Relaxed structures: Mo2Ru3Ni

Films of Mo2Ru3Ni with (11-20) faces were cut to different thicknesses. Each has the bulk's composition, and bare surfaces. The in-plane lattice was held at the bulk's, and all atoms relaxed.

Mo2Ru3Ni (P3m1), relaxed in PBEsol:
{"group": "P3m1", "cell": {"a": 2.708, "c": 12.834}, "sites": [["Mo", "1c", "2/3", "1/3", 0.4142], ["Mo", "1c", "2/3", "1/3", 0.759], ["Ni", "1a", 0, 0, 0.9201], ["Ru", "1a", 0, 0, 0.2407], ["Ru", "1a", 0, 0, 0.5876], ["Ru", "1c", "2/3", "1/3", 0.0785]]}

Mo2Ru3Ni (P3m1), relaxed in r2SCAN+rVV10:
{"group": "P3m1", "cell": {"a": 2.713, "c": 12.861}, "sites": [["Mo", "1c", "2/3", "1/3", 0.414], ["Mo", "1c", "2/3", "1/3", 0.7594], ["Ni", "1a", 0, 0, 0.9206], ["Ru", "1a", 0, 0, 0.2402], ["Ru", "1a", 0, 0, 0.5878], ["Ru", "1c", "2/3", "1/3", 0.0781]]}

The (11-20) surface of Mo2Ru3Ni (P3m1), 4.1 Å film, relaxed in r2SCAN:
18
Lattice="12.8962 0 0 0 4.7122 0 0 0 15.7079" pbc="T T F"
Ru 5.346 2.385 6.583
Ru 9.728 2.458 6.611
Mo 3.168 3.847 6.62
Mo 7.552 3.819 6.563
Ni 1.041 2.517 6.721
Ru 11.881 3.736 6.691
Ru 9.559 0.098 7.854
Ni 1.16 0.186 7.854
Ru 11.832 1.349 7.854
Mo 3.188 1.671 7.854
Mo 7.5 1.658 7.854
Ru 5.393 4.635 7.854
Ni 1.041 2.517 8.987
Ru 11.881 3.736 9.017
Ru 5.346 2.385 9.125
Ru 9.728 2.458 9.097
Mo 3.168 3.847 9.088
Mo 7.552 3.819 9.145

The (11-20) surface of Mo2Ru3Ni (P3m1), 4.1 Å film, relaxed in PBEsol:
18
Lattice="12.8337 0 0 0 4.6899 0 0 0 15.7079" pbc="T T F"
Ru 5.318 2.37 6.587
Ru 9.673 2.44 6.614
Mo 3.167 3.836 6.615
Mo 7.513 3.804 6.564
Ni 1.041 2.496 6.72
Ru 11.817 3.737 6.693
Ru 9.531 0.09 7.854
Ni 1.151 0.164 7.854
Ru 11.771 1.371 7.854
Mo 7.465 1.639 7.854
Mo 3.168 1.654 7.854
Ru 5.361 4.615 7.854
Ni 1.041 2.496 8.988
Ru 11.817 3.737 9.015
Ru 5.318 2.37 9.121
Ru 9.673 2.44 9.094
Mo 3.167 3.836 9.093
Mo 7.513 3.804 9.144

The (11-20) surface of Mo2Ru3Ni (P3m1), 4.1 Å film, relaxed in r2SCAN+rVV10:
18
Lattice="12.8584 0 0 0 4.7002 0 0 0 15.7079" pbc="T T F"
Ru 5.326 2.377 6.582
Ru 9.699 2.449 6.61
Mo 3.161 3.841 6.614
Mo 7.529 3.813 6.56
Ni 1.039 2.501 6.72
Ru 11.848 3.733 6.69
Ru 9.535 0.098 7.854
Ni 1.157 0.177 7.854
Ru 11.8 1.351 7.854
Mo 3.174 1.668 7.854
Mo 7.479 1.656 7.854
Ru 5.376 4.624 7.854
Ni 1.039 2.501 8.988
Ru 11.848 3.733 9.018
Ru 5.326 2.377 9.126
Ru 9.699 2.449 9.098
Mo 3.161 3.841 9.094
Mo 7.529 3.813 9.148

The (11-20) surface of Mo2Ru3Ni (P3m1), 5.4 Å film, relaxed in r2SCAN:
24
Lattice="12.8962 0 0 0 4.7122 0 0 0 17.0618" pbc="T T F"
Mo 7.467 3.766 6.531
Ru 5.331 2.391 6.556
Mo 3.226 3.866 6.64
Ru 9.747 2.518 6.697
Ru 11.85 3.789 6.816
Ni 1.055 2.541 6.892
Ni 1.12 0.135 7.794
Ru 9.608 0.083 7.778
Ru 11.892 1.405 7.777
Mo 3.186 1.571 7.809
Mo 7.52 1.558 7.794
Ru 5.376 4.653 7.853
Ru 5.376 2.297 9.209
Ru 9.608 2.439 9.283
Ni 1.12 2.491 9.268
Ru 11.892 3.761 9.285
Mo 3.186 3.927 9.253
Mo 7.52 3.914 9.268
Ni 1.055 0.185 10.169
Ru 11.85 1.433 10.245
Ru 9.747 0.162 10.365
Mo 3.226 1.51 10.422
Ru 5.331 0.034 10.506
Mo 7.467 1.41 10.53

The (11-20) surface of Mo2Ru3Ni (P3m1), 5.4 Å film, relaxed in PBEsol:
24
Lattice="12.8337 0 0 0 4.6899 0 0 0 17.0618" pbc="T T F"
Ru 5.302 2.372 6.565
Mo 7.439 3.756 6.55
Mo 3.216 3.853 6.634
Ru 9.687 2.496 6.688
Ru 11.791 3.782 6.786
Ni 1.055 2.526 6.885
Ni 1.105 0.126 7.801
Ru 9.591 0.07 7.793
Ru 11.821 1.435 7.805
Mo 7.485 1.538 7.803
Mo 3.167 1.558 7.809
Ru 5.34 4.628 7.863
Ru 5.34 2.283 9.199
Ru 9.591 2.415 9.269
Ni 1.105 2.471 9.261
Ru 11.821 3.78 9.257
Mo 3.167 3.903 9.252
Mo 7.485 3.883 9.259
Ni 1.055 0.181 10.177
Ru 11.791 1.437 10.275
Ru 9.687 0.151 10.374
Mo 3.216 1.508 10.428
Ru 5.302 0.027 10.496
Mo 7.439 1.411 10.511

The (11-20) surface of Mo2Ru3Ni (P3m1), 5.4 Å film, relaxed in r2SCAN+rVV10:
24
Lattice="12.8584 0 0 0 4.7002 0 0 0 17.0618" pbc="T T F"
Mo 7.444 3.759 6.533
Ru 5.308 2.377 6.552
Mo 3.223 3.861 6.62
Ru 9.718 2.506 6.69
Ru 11.817 3.786 6.804
Ni 1.054 2.532 6.887
Ni 1.117 0.13 7.799
Ru 9.588 0.076 7.784
Ru 11.858 1.413 7.789
Mo 3.173 1.572 7.81
Mo 7.499 1.552 7.797
Ru 5.351 4.636 7.859
Ru 5.351 2.286 9.203
Ru 9.588 2.426 9.277
Ni 1.117 2.48 9.263
Ru 11.858 3.763 9.273
Mo 3.173 3.922 9.252
Mo 7.499 3.902 9.265
Ni 1.054 0.182 10.175
Ru 11.817 1.436 10.258
Ru 9.718 0.156 10.372
Mo 3.223 1.511 10.442
Ru 5.308 0.027 10.51
Mo 7.444 1.409 10.529

The (11-20) surface of Mo2Ru3Ni (P3m1), 6.8 Å film, relaxed in r2SCAN:
30
Lattice="12.8962 0 0 0 4.7122 0 0 0 18.4157" pbc="T T F"
Mo 7.533 3.817 6.502
Ru 5.323 2.383 6.56
Ru 9.768 2.445 6.604
Mo 3.213 3.843 6.559
Ru 11.877 3.804 6.74
Ni 1.024 2.485 6.872
Ru 9.612 0.043 7.806
Mo 3.164 1.618 7.781
Mo 7.542 1.628 7.76
Ru 5.352 4.654 7.801
Ni 1.119 0.132 7.905
Ru 11.867 1.441 7.863
Ru 5.339 2.296 9.208
Ni 1.062 2.367 9.208
Ru 9.697 2.376 9.208
Mo 3.182 3.935 9.208
Mo 7.55 3.905 9.208
Ru 11.826 3.932 9.208
Ni 1.119 0.132 10.51
Ru 9.612 0.043 10.61
Ru 11.867 1.441 10.552
Mo 3.164 1.618 10.635
Ru 5.352 4.654 10.615
Mo 7.542 1.628 10.656
Ni 1.024 2.485 11.544
Ru 11.877 3.804 11.675
Ru 9.768 2.445 11.812
Ru 5.323 2.383 11.856
Mo 3.213 3.843 11.856
Mo 7.533 3.817 11.914

The (11-20) surface of Mo2Ru3Ni (P3m1), 6.8 Å film, relaxed in PBEsol:
30
Lattice="12.8337 0 0 0 4.6899 0 0 0 18.4157" pbc="T T F"
Mo 7.499 3.814 6.521
Ru 5.299 2.374 6.574
Ru 9.71 2.418 6.613
Mo 3.204 3.84 6.568
Ru 11.816 3.8 6.743
Ni 1.023 2.468 6.865
Ru 9.585 0.032 7.823
Mo 3.146 1.607 7.787
Mo 7.502 1.61 7.769
Ru 5.325 4.637 7.819
Ni 1.109 0.117 7.907
Ru 11.801 1.45 7.864
Ru 5.309 2.287 9.208
Ni 1.055 2.354 9.208
Ru 9.656 2.355 9.208
Mo 3.164 3.913 9.208
Mo 7.51 3.88 9.208
Ru 11.77 3.915 9.208
Ni 1.109 0.117 10.508
Ru 9.585 0.032 10.593
Ru 11.801 1.45 10.552
Mo 3.146 1.607 10.629
Mo 7.502 1.61 10.647
Ru 5.325 4.637 10.597
Ni 1.023 2.468 11.55
Ru 11.816 3.8 11.673
Ru 5.299 2.374 11.841
Ru 9.71 2.418 11.802
Mo 3.204 3.84 11.848
Mo 7.499 3.814 11.895

The (11-20) surface of Mo2Ru3Ni (P3m1), 6.8 Å film, relaxed in r2SCAN+rVV10:
30
Lattice="12.8584 0 0 0 4.7002 0 0 0 18.4157" pbc="T T F"
Mo 7.51 3.816 6.503
Ru 5.307 2.373 6.562
Ru 9.74 2.432 6.605
Mo 3.202 3.846 6.56
Ru 11.844 3.8 6.739
Ni 1.022 2.472 6.872
Ru 9.59 0.041 7.811
Mo 3.153 1.611 7.782
Mo 7.519 1.624 7.763
Ru 5.338 4.641 7.808
Ni 1.112 0.126 7.913
Ru 11.832 1.442 7.866
Ru 5.323 2.289 9.208
Ni 1.057 2.362 9.208
Ru 9.672 2.367 9.208
Mo 3.169 3.921 9.208
Mo 7.529 3.895 9.208
Ru 11.793 3.921 9.208
Ni 1.112 0.126 10.503
Ru 11.832 1.442 10.55
Ru 9.59 0.041 10.605
Mo 3.153 1.611 10.633
Ru 5.338 4.641 10.607
Mo 7.519 1.624 10.653
Ni 1.022 2.472 11.544
Ru 11.844 3.8 11.677
Ru 9.74 2.432 11.811
Ru 5.307 2.373 11.854
Mo 3.202 3.846 11.856
Mo 7.51 3.816 11.913

The (11-20) surface of Mo2Ru3Ni (P3m1), 8.1 Å film, relaxed in r2SCAN:
36
Lattice="12.8962 0 0 0 4.7122 0 0 0 19.7697" pbc="T T F"
Ru 5.313 2.377 6.54
Mo 7.555 3.804 6.531
Ru 9.78 2.424 6.59
Mo 3.212 3.899 6.581
Ru 11.882 3.879 6.714
Ni 1.016 2.591 7.007
Mo 3.18 1.586 7.747
Mo 7.542 1.607 7.739
Ru 9.668 0.021 7.811
Ru 5.366 4.629 7.79
Ni 1.087 0.191 7.895
Ru 11.841 1.493 7.884
Ru 5.332 2.3 9.184
Ru 9.701 2.359 9.205
Mo 3.139 3.887 9.172
Mo 7.553 3.899 9.183
Ru 11.843 3.886 9.196
Ni 1.054 2.29 9.345
Ni 1.054 4.646 10.425
Ru 9.701 0.002 10.565
Mo 3.139 1.531 10.597
Mo 7.553 1.543 10.587
Ru 11.843 1.53 10.574
Ru 5.332 4.656 10.586
Ni 1.087 2.547 11.875
Ru 11.841 3.849 11.886
Ru 5.366 2.273 11.98
Ru 9.668 2.377 11.959
Mo 3.18 3.942 12.022
Mo 7.542 3.963 12.031
Ni 1.016 0.235 12.763
Ru 11.882 1.523 13.056
Ru 5.313 0.021 13.229
Ru 9.78 0.068 13.18
Mo 7.555 1.448 13.239
Mo 3.212 1.543 13.188

The (11-20) surface of Mo2Ru3Ni (P3m1), 8.1 Å film, relaxed in PBEsol:
36
Lattice="12.8337 0 0 0 4.6899 0 0 0 19.7697" pbc="T T F"
Mo 7.516 3.798 6.547
Ru 5.293 2.369 6.559
Ru 9.725 2.405 6.606
Mo 3.197 3.886 6.593
Ru 11.818 3.866 6.716
Ni 1.013 2.55 6.986
Ru 9.635 0.016 7.83
Mo 3.16 1.583 7.76
Mo 7.505 1.595 7.751
Ru 5.335 4.616 7.808
Ni 1.081 0.165 7.902
Ru 11.782 1.494 7.893
Ru 5.306 2.297 9.189
Ru 9.659 2.344 9.21
Mo 3.127 3.873 9.179
Mo 7.512 3.876 9.187
Ru 11.787 3.87 9.2
Ni 1.052 2.296 9.335
Ni 1.052 4.641 10.435
Mo 3.127 1.528 10.59
Mo 7.512 1.531 10.583
Ru 11.787 1.525 10.57
Ru 5.306 4.642 10.58
Ru 9.659 4.689 10.56
Ru 9.635 2.361 11.939
Ni 1.081 2.51 11.868
Ru 11.782 3.839 11.876
Ru 5.335 2.271 11.961
Mo 3.16 3.928 12.01
Mo 7.505 3.94 12.019
Ni 1.013 0.205 12.784
Ru 11.818 1.521 13.054
Ru 5.293 0.024 13.211
Ru 9.725 0.06 13.164
Mo 3.197 1.541 13.177
Mo 7.516 1.453 13.223

The (11-20) surface of Mo2Ru3Ni (P3m1), 8.1 Å film, relaxed in r2SCAN+rVV10:
36
Lattice="12.8584 0 0 0 4.7002 0 0 0 19.7697" pbc="T T F"
Ru 5.298 2.368 6.543
Mo 7.532 3.8 6.532
Ru 9.752 2.411 6.592
Mo 3.202 3.899 6.581
Ru 11.846 3.876 6.711
Ni 1.013 2.58 7.006
Mo 7.52 1.603 7.743
Ru 9.645 0.018 7.82
Mo 3.169 1.583 7.752
Ru 5.35 4.617 7.798
Ni 1.082 0.184 7.902
Ru 11.807 1.492 7.891
Ru 5.316 2.293 9.185
Ru 9.675 2.351 9.206
Mo 3.127 3.876 9.174
Mo 7.53 3.89 9.185
Ru 11.812 3.877 9.196
Ni 1.049 2.285 9.343
Ni 1.049 4.635 10.427
Ru 9.675 0.001 10.564
Mo 3.127 1.526 10.595
Mo 7.53 1.539 10.584
Ru 11.812 1.527 10.574
Ru 5.316 4.643 10.584
Ru 9.645 2.368 11.95
Ni 1.082 2.534 11.868
Ru 11.807 3.842 11.879
Ru 5.35 2.267 11.971
Mo 3.169 3.933 12.018
Mo 7.52 3.953 12.026
Ni 1.013 0.23 12.763
Ru 11.846 1.526 13.059
Ru 5.298 0.018 13.227
Ru 9.752 0.061 13.178
Mo 3.202 1.548 13.189
Mo 7.532 1.45 13.238
